Relaxed structures: Ir2Al3

One point defect at a time was put into Ir2Al3: Al vacancy (6-fold site); Ir interstitial; Kr interstitial. The perfect cell has 45 atoms. Its lattice was held, and the atoms relaxed.

Ir2Al3 (P-3m1), relaxed in r2SCAN:
{"group": "P-3m1", "cell": {"a": 4.178, "c": 5.122}, "sites": [["Al", "1a", 0, 0, 0], ["Al", "2d", "1/3", "2/3", 0.358], ["Ir", "2d", "1/3", "2/3", 0.8435]]}

Ir2Al3 (P-3m1), relaxed in PBEsol:
{"group": "P-3m1", "cell": {"a": 4.174, "c": 5.115}, "sites": [["Al", "1a", 0, 0, 0], ["Al", "2d", "1/3", "2/3", 0.3584], ["Ir", "2d", "1/3", "2/3", 0.8449]]}

Ir2Al3 (P-3m1), relaxed in r2SCAN+SOC:
{"group": "P-3m1", "cell": {"a": 4.18, "c": 5.113}, "sites": [["Al", "1a", 0, 0, 0], ["Al", "2d", "1/3", "2/3", 0.3584], ["Ir", "2d", "1/3", "2/3", 0.8446]]}

A neutral Al vacancy (6-fold site) in Ir2Al3 (P-3m1), 45-atom cell, relaxed in r2SCAN:
{"group": "R-3m", "cell": {"a": 12.534, "c": 15.367}, "sites": [["Al", "6c", 0, 0, 0.3351], ["Al", "18f", 0, 0.3322, 0], ["Al", "18h", 0.1075, 0.5537, 0.4516], ["Al", "18h", 0.1109, 0.2217, 0.4525], ["Al", "18h", 0.111, 0.222, 0.1199], ["Ir", "18h", 0.108, 0.2161, 0.9482], ["Ir", "18h", 0.1096, 0.5548, 0.281], ["Ir", "18h", 0.111, 0.222, 0.2815]]}

A neutral Al vacancy (6-fold site) in Ir2Al3 (P-3m1), 45-atom cell, relaxed in PBEsol:
{"group": "R-3m", "cell": {"a": 12.521, "c": 15.346}, "sites": [["Al", "6c", 0, 0, 0.335], ["Al", "18f", 0, 0.3321, 0], ["Al", "18h", 0.1073, 0.5537, 0.4518], ["Al", "18h", 0.1106, 0.2213, 0.12], ["Al", "18h", 0.111, 0.2219, 0.4527], ["Ir", "18h", 0.1079, 0.2158, 0.9487], ["Ir", "18h", 0.1096, 0.5548, 0.2814], ["Ir", "18h", 0.111, 0.222, 0.2819]]}

A neutral Al vacancy (6-fold site) in Ir2Al3 (P-3m1), 45-atom cell, relaxed in r2SCAN+SOC:
{"group": "R-3m", "cell": {"a": 12.541, "c": 15.338}, "sites": [["Al", "6c", 0, 0, 0.3351], ["Al", "18f", 0, 0.3323, 0], ["Al", "18h", 0.1076, 0.5538, 0.4518], ["Al", "18h", 0.1109, 0.2218, 0.4526], ["Al", "18h", 0.111, 0.222, 0.12], ["Ir", "18h", 0.1079, 0.2158, 0.9487], ["Ir", "18h", 0.1097, 0.5548, 0.2814], ["Ir", "18h", 0.111, 0.222, 0.2819]]}

A neutral Ir interstitial in Ir2Al3 (P-3m1), 45-atom cell, relaxed in r2SCAN:
{"group": "R-3m", "cell": {"a": 12.534, "c": 15.367}, "sites": [["Al", "3b", 0, 0, 0.5], ["Al", "6c", 0, 0, 0.1743], ["Al", "18g", 0, 0.334, 0.5], ["Al", "18h", 0.1032, 0.5516, 0.6178], ["Al", "18h", 0.1097, 0.2194, 0.6181], ["Al", "18h", 0.1108, 0.2216, 0.2859], ["Ir", "3a", 0, 0, 0], ["Ir", "18h", 0.108, 0.554, 0.1152], ["Ir", "18h", 0.1103, 0.2205, 0.1126], ["Ir", "18h", 0.1109, 0.5555, 0.4467]]}

A neutral Ir interstitial in Ir2Al3 (P-3m1), 45-atom cell, relaxed in PBEsol:
{"group": "R-3m", "cell": {"a": 12.521, "c": 15.346}, "sites": [["Al", "3b", 0, 0, 0.5], ["Al", "6c", 0, 0, 0.1748], ["Al", "18g", 0, 0.334, 0.5], ["Al", "18h", 0.1029, 0.5515, 0.618], ["Al", "18h", 0.1097, 0.2194, 0.6182], ["Al", "18h", 0.1109, 0.2218, 0.286], ["Ir", "3a", 0, 0, 0], ["Ir", "18h", 0.108, 0.554, 0.1156], ["Ir", "18h", 0.1101, 0.2201, 0.113], ["Ir", "18h", 0.111, 0.5555, 0.4471]]}

A neutral Ir interstitial in Ir2Al3 (P-3m1), 45-atom cell, relaxed in r2SCAN+SOC:
{"group": "R-3m", "cell": {"a": 12.541, "c": 15.338}, "sites": [["Al", "3b", 0, 0, 0.5], ["Al", "6c", 0, 0, 0.1749], ["Al", "18g", 0, 0.334, 0.5], ["Al", "18h", 0.1032, 0.5516, 0.6179], ["Al", "18h", 0.1097, 0.2195, 0.6182], ["Al", "18h", 0.111, 0.222, 0.286], ["Ir", "3a", 0, 0, 0], ["Ir", "18h", 0.1082, 0.5541, 0.1156], ["Ir", "18h", 0.1102, 0.2203, 0.113], ["Ir", "18h", 0.1108, 0.5554, 0.4469]]}

A neutral Kr interstitial in Ir2Al3 (P-3m1), 45-atom cell, relaxed in r2SCAN:
46
Lattice="6.2671 -3.6183 5.1224 0 -7.2366 -5.1224 6.2671 3.6183 -5.1224" pbc="T T T"
Al 8.306 -4.853 -6.903
Al 4.19 -4.782 -6.89
Al 6.243 -1.162 -6.89
Ir 6.292 -6.016 -6.017
Ir 10.451 -6.014 -5.919
Ir 2.093 -5.948 -5.885
Ir 8.373 -2.416 -5.919
Ir 6.311 1.231 -5.877
Ir 4.192 -2.421 -5.839
Al 8.368 -7.209 -5.096
Al 6.297 -3.621 -5.096
Al 10.493 -3.591 -4.97
Al 4.255 0.044 -4.971
Al 2.19 -3.641 -4.584
Ir 8.401 -4.798 -4.276
Ir 6.333 -1.207 -4.292
Ir 4.239 -4.865 -4.228
Al 6.298 -6.013 -3.587
Al 1.989 -6.071 -3.276
Al 10.504 -6.098 -3.274
Al 8.327 -2.327 -3.274
Al 6.283 1.215 -3.32
Al 4.325 -2.389 -3.232
Ir 4.173 -7.24 -2.528
Al 9.081 -4.406 -1.943
Al 6.263 -8.726 -1.808
Al 3.93 -4.686 -1.808
Al 2.129 -1.183 -1.767
Al 6.31 -1.217 -1.767
Al 10.471 -1.249 -1.768
Kr 6.833 -5.704 -1.27
Ir 4.252 -2.45 -0.763
Ir 8.356 -2.395 -0.717
Al 4.194 0.009 -0.178
Al 2.107 -3.592 -0.014
Al 0.031 0.002 -0.014
Al 6.298 -3.52 0.539
Ir 2.126 -1.185 0.826
Ir 10.478 -1.148 0.83
Ir 6.286 -8.435 0.853
Ir 4.194 -4.812 0.853
Ir 8.428 -4.783 0.931
Ir 6.262 -1.133 0.895
Al 4.093 -2.478 1.846
Al 6.254 -6.038 1.888
Al 8.45 -2.296 1.891

A neutral Kr interstitial in Ir2Al3 (P-3m1), 45-atom cell, relaxed in PBEsol:
46
Lattice="6.2604 -3.6145 5.1152 0 -7.2289 -5.1152 6.2604 3.6145 -5.1152" pbc="T T T"
Al 4.188 -4.777 -6.885
Al 8.296 -4.849 -6.896
Al 6.236 -1.163 -6.883
Ir 6.285 -6.01 -6.001
Ir 10.44 -5.999 -5.904
Ir 2.095 -5.941 -5.87
Ir 8.372 -2.417 -5.904
Ir 6.304 1.23 -5.867
Ir 4.188 -2.423 -5.823
Al 8.36 -7.2 -5.094
Al 6.292 -3.618 -5.094
Al 10.488 -3.583 -4.962
Al 4.25 0.044 -4.96
Al 2.184 -3.637 -4.585
Ir 8.392 -4.794 -4.27
Ir 6.328 -1.206 -4.296
Ir 4.237 -4.864 -4.229
Al 6.302 -6 -3.563
Al 1.984 -6.065 -3.267
Al 10.495 -6.092 -3.265
Al 8.319 -2.323 -3.265
Al 6.279 1.215 -3.313
Al 4.316 -2.383 -3.226
Ir 4.169 -7.232 -2.53
Al 9.053 -4.412 -1.932
Al 6.263 -8.699 -1.805
Al 3.945 -4.685 -1.805
Al 2.124 -1.184 -1.772
Al 6.305 -1.213 -1.769
Al 10.458 -1.247 -1.768
Kr 6.802 -5.711 -1.227
Ir 4.25 -2.444 -0.755
Ir 8.342 -2.391 -0.708
Al 4.19 0.009 -0.187
Al 2.105 -3.588 -0.021
Al 0.032 0.003 -0.021
Al 6.289 -3.519 0.53
Ir 6.278 -8.434 0.848
Ir 4.183 -4.804 0.848
Ir 2.127 -1.182 0.816
Ir 10.467 -1.146 0.819
Ir 8.421 -4.776 0.912
Ir 6.253 -1.128 0.887
Al 4.087 -2.478 1.848
Al 6.246 -6.033 1.882
Al 8.442 -2.3 1.889

A neutral Kr interstitial in Ir2Al3 (P-3m1), 45-atom cell, relaxed in r2SCAN+SOC:
46
Lattice="6.2707 -3.6204 5.1126 0 -7.2408 -5.1126 6.2707 3.6204 -5.1126" pbc="T T T"
Al 8.31 -4.857 -6.892
Al 4.194 -4.783 -6.877
Al 6.25 -1.164 -6.879
Ir 6.296 -6.019 -6.003
Ir 2.094 -5.951 -5.868
Ir 10.457 -6.013 -5.903
Ir 8.382 -2.419 -5.903
Ir 6.315 1.233 -5.863
Ir 4.195 -2.421 -5.823
Al 8.374 -7.213 -5.087
Al 6.301 -3.623 -5.087
Al 10.501 -3.592 -4.952
Al 4.259 0.046 -4.961
Al 2.191 -3.641 -4.575
Ir 8.406 -4.801 -4.271
Ir 6.337 -1.206 -4.288
Ir 4.24 -4.868 -4.224
Al 6.3 -6.017 -3.58
Al 1.988 -6.076 -3.268
Al 10.512 -6.103 -3.266
Al 8.332 -2.327 -3.266
Al 6.287 1.216 -3.312
Al 4.327 -2.388 -3.224
Ir 4.174 -7.245 -2.527
Al 9.08 -4.412 -1.936
Al 6.266 -8.736 -1.807
Al 3.928 -4.687 -1.807
Al 2.128 -1.185 -1.766
Al 6.316 -1.217 -1.765
Al 10.478 -1.246 -1.766
Kr 6.825 -5.714 -1.269
Ir 4.254 -2.452 -0.756
Ir 8.362 -2.398 -0.711
Al 4.197 0.009 -0.183
Al 2.108 -3.595 -0.011
Al 0.031 0.003 -0.011
Al 6.303 -3.523 0.538
Ir 6.292 -8.441 0.848
Ir 4.197 -4.812 0.848
Ir 2.128 -1.185 0.819
Ir 10.485 -1.15 0.825
Ir 8.438 -4.783 0.921
Ir 6.265 -1.134 0.888
Al 4.093 -2.481 1.845
Al 6.261 -6.04 1.881
Al 8.457 -2.3 1.889
